Relaxed structures: AuSn4

The outermost plane of Sn on both faces of a (001) film of AuSn4 was replaced by Ga, Sb or Bi. The film has 15 atoms in its cell. They relaxed, at the in-plane lattice that an earlier step gave it.

A (001) film of AuSn4, about 10 Å thick, relaxed in PBE (GPAW):
15
Lattice="6.8271 -0.0026 0 -3.1872 5.7784 0 0 0 21.8871" pbc="T T F"
Sn 0.457 1.535 6.486
Sn 3.183 4.241 6.486
Au -1.594 2.889 7.755
Sn 5.018 0.129 8.618
Sn -1.378 5.647 8.618
Sn 0.336 2.587 9.797
Sn 3.304 3.188 9.797
Au 0 0 10.944
Sn 4.459 1.093 12.091
Sn -0.819 4.682 12.091
Sn 0.853 1.6 13.269
Sn 2.786 4.176 13.269
Au -1.594 2.889 14.132
Sn 5.285 0.43 15.401
Sn -1.645 5.346 15.401

A (001) film of AuSn4, about 10 Å thick, with Ga for the outermost Sn, relaxed in PBE (GPAW):
15
Lattice="6.8271 -0.0026 0 -3.1872 5.7784 0 0 0 21.9142" pbc="T T F"
Ga 0.694 2.102 7.074
Ga 2.946 3.674 7.074
Au -1.594 2.889 7.968
Sn 5.026 0.128 8.521
Sn -1.386 5.647 8.521
Sn 0.357 2.613 10.076
Sn 3.283 3.163 10.076
Au 0 0 10.957
Sn 4.426 1.09 11.838
Sn -0.786 4.686 11.838
Sn 0.85 1.593 13.393
Sn 2.79 4.183 13.393
Au -1.594 2.889 13.946
Ga 4.679 0.532 14.84
Ga -1.039 5.244 14.84

A (001) film of AuSn4, about 10 Å thick, with Sb for the outermost Sn, relaxed in PBE (GPAW):
15
Lattice="6.8271 -0.0026 0 -3.1872 5.7784 0 0 0 21.9142" pbc="T T F"
Sb 0.459 1.442 6.57
Sb 3.181 4.334 6.57
Au -1.594 2.889 7.709
Sn 4.982 0.11 8.692
Sn -1.342 5.666 8.692
Sn 0.302 2.64 9.827
Sn 3.338 3.135 9.827
Au 0 0 10.957
Sn 4.433 1.151 12.087
Sn -0.793 4.625 12.087
Sn 0.889 1.62 13.223
Sn 2.751 4.155 13.223
Au -1.594 2.889 14.205
Sb 5.363 0.378 15.344
Sb -1.723 5.398 15.344

A (001) film of AuSn4, about 10 Å thick, with Bi for the outermost Sn, relaxed in PBE (GPAW):
15
Lattice="6.8271 -0.0026 0 -3.1872 5.7784 0 0 0 21.9142" pbc="T T F"
Bi 0.699 1.75 6.591
Bi 2.941 4.026 6.591
Au -1.594 2.889 7.817
Sn 4.972 0.141 8.687
Sn -1.333 5.635 8.687
Sn 0.341 2.618 9.865
Sn 3.299 3.158 9.865
Au 0 0 10.957
Sn 4.431 1.106 12.049
Sn -0.791 4.67 12.049
Sn 0.868 1.645 13.227
Sn 2.772 4.131 13.227
Au -1.594 2.889 14.097
Bi 4.974 0.34 15.324
Bi -1.334 5.436 15.324
